Relaxed structures: Sc2GaAlO6

In Sc2GaAlO6, one O atom in 24 (next to 1 Al, 1 Ga and 2 Sc) was replaced by N or Cl. All runs used one cell of 40 atoms, in which the atoms and the lattice relaxed.

Sc2GaAlO6 (Cm), relaxed in r2SCAN:
{"group": "Cm", "cell": {"a": 11.794, "b": 3.055, "c": 6.36, "beta": 106.84}, "sites": [["Al", "2a", 0.1529, 0.5, 0.32], ["Ga", "2a", 0.3933, 0.5, 0.1911], ["O", "2a", 0.0224, 0.5, 0.7701], ["O", "2a", 0.1642, 0, 0.5254], ["O", "2a", 0.1688, 0, 0.1494], ["O", "2a", 0.3021, 0.5, 0.887], ["O", "2a", 0.3305, 0.5, 0.4341], ["O", "2a", 0.4844, 0, 0.2291], ["Sc", "2a", 0.1327, 0, 0.8273], ["Sc", "2a", 0.3488, 0, 0.6665]]}

N substituting for O (next to 1 Al, 1 Ga and 2 Sc) in Sc2GaAlO6 (Cm), 1 in 24, spin-polarized, relaxed in r2SCAN:
40
Lattice="-5.8853 4.5332 0.2912 -4.3433 -1.5805 -5.8711 -1.6637 -6.1289 6.1461" pbc="T T T"
Sc -6.164 -1.485 -4.706
O -4.932 0.008 -4.383
Sc -8.997 1.395 -3.686
O -7.065 -1.63 -2.859
O -7.043 1.418 -2.874
N -3.239 -1.631 -2.418
O -9.158 -0.101 -2.216
Al -7.278 -3.142 -1.588
Al -7.255 -0.074 -1.621
Al -7.172 3.05 -1.575
O -5.464 -3.162 -1.088
O -5.422 -0.068 -1.123
Ga -4.407 -4.665 -0.986
Ga -4.345 1.426 -0.981
O -11.308 -1.655 -0.863
Ga -4.434 -1.631 -0.944
O -1.659 0.031 -0.791
O -7.706 1.5 -0.561
O -7.739 -4.668 -0.528
O -7.713 -1.596 -0.54
O -3.748 1.43 0.842
O -3.805 -4.663 0.852
O -3.827 -1.619 0.885
O -9.728 -3.192 1.133
Sc -1.913 -2.98 1.142
Sc -7.807 -4.572 1.437
Sc -7.772 -1.5 1.421
O -0.673 -1.499 1.419
O -6.599 -3.062 1.739
O -6.567 0.018 1.697
Sc -4.676 -6.201 2.213
Sc -4.706 -3.135 2.248
Sc -4.668 -0.074 2.223
O -2.748 -3.105 3.015
O -8.627 -1.609 3.293
O -4.852 -4.662 3.669
O -4.839 -1.582 3.665
Al -2.932 -4.601 4.282
O -6.997 -3.15 5.007
Ga -5.976 -1.618 5.18

N substituting for O (next to 1 Al, 1 Ga and 2 Sc) in Sc2GaAlO6 (Cm), 1 in 24, spin-polarized, relaxed in PBEsol:
40
Lattice="-5.8623 4.5151 0.289 -4.3375 -1.5872 -5.8507 -1.6771 -6.1323 6.1302" pbc="T T T"
Sc -6.142 -1.436 -4.682
Sc -8.974 1.357 -3.674
O -7.051 -1.658 -2.852
O -7.015 1.389 -2.865
N -3.225 -1.657 -2.429
O -9.14 -0.138 -2.222
Al -7.279 -3.165 -1.584
Al -7.247 -0.109 -1.623
Al -7.15 3.027 -1.578
O -5.464 -3.187 -1.07
O -5.417 -0.094 -1.106
O -5.316 2.95 -1.122
Ga -4.4 -4.693 -0.976
Ga -4.412 -1.661 -0.957
Ga -4.321 1.395 -0.974
O -11.293 -1.697 -0.847
O -1.676 0.021 -0.782
O -7.71 1.48 -0.557
O -7.759 -4.687 -0.517
O -7.727 -1.621 -0.532
O -3.801 -4.683 0.866
O -3.823 -1.651 0.888
O -3.731 1.397 0.853
O -9.713 -3.233 1.149
Sc -1.917 -2.924 1.156
Sc -7.8 -4.529 1.442
Sc -7.76 -1.459 1.424
O -0.675 -1.457 1.418
O -6.595 -3.03 1.737
O -6.553 0.05 1.679
O -6.593 -6.084 1.758
Sc -4.684 -6.238 2.225
Sc -4.708 -3.166 2.223
Sc -4.656 -0.106 2.196
O -2.749 -3.118 3.007
O -8.607 -1.637 3.285
O -4.854 -4.675 3.649
O -4.838 -1.603 3.634
Al -2.946 -4.615 4.272
Ga -5.954 -1.654 5.168

Cl substituting for O (next to 1 Al, 1 Ga and 2 Sc) in Sc2GaAlO6 (Cm), 1 in 24, spin-polarized, relaxed in r2SCAN:
40
Lattice="-6.0096 4.5882 0.3435 -4.3428 -1.5442 -5.9238 -1.678 -6.1163 6.2484" pbc="T T T"
O -4.995 0.048 -4.48
Sc -9.078 1.516 -3.808
O -7.125 -1.585 -2.888
O -7.162 1.589 -2.887
Cl -3.571 -1.539 -2.282
O -9.175 -0.008 -2.09
Al -7.319 -3.18 -1.646
Al -7.326 0.154 -1.613
Al -7.143 3.077 -1.505
O -5.555 -3.194 -1.109
O -5.529 0.125 -1.138
Ga -4.379 -4.572 -0.998
Ga -4.298 1.47 -0.985
O -11.407 -1.535 -0.836
O -1.562 -0.01 -0.792
O -7.762 -4.662 -0.519
O -7.389 -1.514 -0.454
O -7.655 1.596 -0.469
Ga -5.409 -1.528 -0.358
O -3.718 -4.603 0.806
O -3.729 1.48 0.844
O -4.179 -1.555 1.032
O -9.679 -3.028 1.092
Sc -1.831 0.047 1.186
Sc -7.916 -4.567 1.449
O -0.691 -1.562 1.461
Sc -7.932 -1.536 1.544
Sc -7.896 1.493 1.486
O -6.677 -3.048 1.798
O -6.671 -0.02 1.829
Sc -4.727 -6.122 2.126
Sc -4.774 -3.098 2.382
Sc -4.723 0.04 2.364
O -2.796 -3.094 3.031
O -8.795 -1.589 3.408
O -4.859 -4.649 3.759
O -4.848 -1.512 3.812
Al -2.948 -4.631 4.355
O -6.993 -3.08 5.118
Ga -6.045 -1.515 5.257

Cl substituting for O (next to 1 Al, 1 Ga and 2 Sc) in Sc2GaAlO6 (Cm), 1 in 24, spin-polarized, relaxed in PBEsol:
40
Lattice="-5.9755 4.5835 0.3325 -4.3244 -1.536 -5.9313 -1.6562 -6.1092 6.2521" pbc="T T T"
O -4.968 0.046 -4.502
Sc -9.024 1.496 -3.827
O -7.076 -1.553 -2.89
O -7.116 1.594 -2.906
Cl -3.563 -1.536 -2.332
O -9.136 0.004 -2.135
Al -7.28 -3.16 -1.649
Al -7.28 0.136 -1.643
Al -7.126 3.068 -1.525
O -5.514 -3.178 -1.104
O -5.484 0.121 -1.138
Ga -4.334 -4.557 -0.992
Ga -4.253 1.473 -0.977
O -11.343 -1.522 -0.829
O -1.593 -0.011 -0.797
O -7.752 -4.648 -0.525
O -7.368 -1.515 -0.464
O -7.644 1.581 -0.491
Ga -5.37 -1.52 -0.328
O -3.682 -4.591 0.826
O -3.698 1.482 0.864
O -4.099 -1.547 1.036
O -9.64 -3.022 1.124
Sc -1.825 0.042 1.179
Sc -7.855 -4.558 1.444
O -0.678 -1.559 1.443
Sc -7.881 -1.533 1.538
Sc -7.848 1.491 1.464
O -6.618 -3.035 1.766
O -6.621 -0.021 1.792
Sc -4.69 -6.084 2.122
Sc -4.729 -3.084 2.378
Sc -4.691 0.034 2.357
O -2.757 -3.085 3.034
O -8.732 -1.58 3.397
O -4.829 -4.644 3.735
O -4.823 -1.504 3.801
Al -2.927 -4.623 4.35
O -6.952 -3.081 5.13
Ga -5.999 -1.516 5.273
